Relaxed structures: Ge2Sc2Te5

In Ge2Sc2Te5, every Sc atom was replaced by V, Ga, Y or Au. Each began in the structure of Ge2Sc2Te5, and the atoms and the lattice relaxed within its symmetry.

Ge2Au2Te5 (P-3m1), held on the lattice of Ge2Sc2Te5, relaxed in rVV10:
{"group": "P-3m1", "cell": {"a": 4.234, "c": 17.249}, "sites": [["Au", "2c", 0, 0, 0.3353], ["Ge", "2d", "1/3", "2/3", 0.8855], ["Te", "1a", 0, 0, 0], ["Te", "2d", "1/3", "2/3", 0.2261], ["Te", "2d", "1/3", "2/3", 0.5726]]}
